Relaxed structures: ZrTiSi2

Hydrostatic pressure was applied to ZrTiSi2. The atoms and the lattice relaxed at each pressure.

ZrTiSi2 (Pmmn), at 4 GPa, relaxed in PBEsol (GPAW):
{"group": "Pmmn", "origin": 2, "cell": {"a": 3.65, "b": 7.391, "c": 4.664}, "sites": [["Si", "4e", 0.25, 0.0101, 0.6926], ["Ti", "2b", 0.25, 0.75, 0.3103], ["Zr", "2a", 0.25, 0.25, 0.1787]]}

ZrTiSi2 (Pmmn), at 8 GPa, relaxed in PBEsol (GPAW):
{"group": "Pmmn", "origin": 2, "cell": {"a": 3.629, "b": 7.338, "c": 4.602}, "sites": [["Si", "4e", 0.25, 0.0096, 0.6944], ["Ti", "2b", 0.25, 0.75, 0.3077], ["Zr", "2a", 0.25, 0.25, 0.1796]]}

ZrTiSi2 (Pmmn), at 12 GPa, relaxed in PBEsol (GPAW):
{"group": "Pmmn", "origin": 2, "cell": {"a": 3.61, "b": 7.293, "c": 4.544}, "sites": [["Si", "4e", 0.25, 0.0092, 0.6962], ["Ti", "2b", 0.25, 0.75, 0.305], ["Zr", "2a", 0.25, 0.25, 0.1809]]}
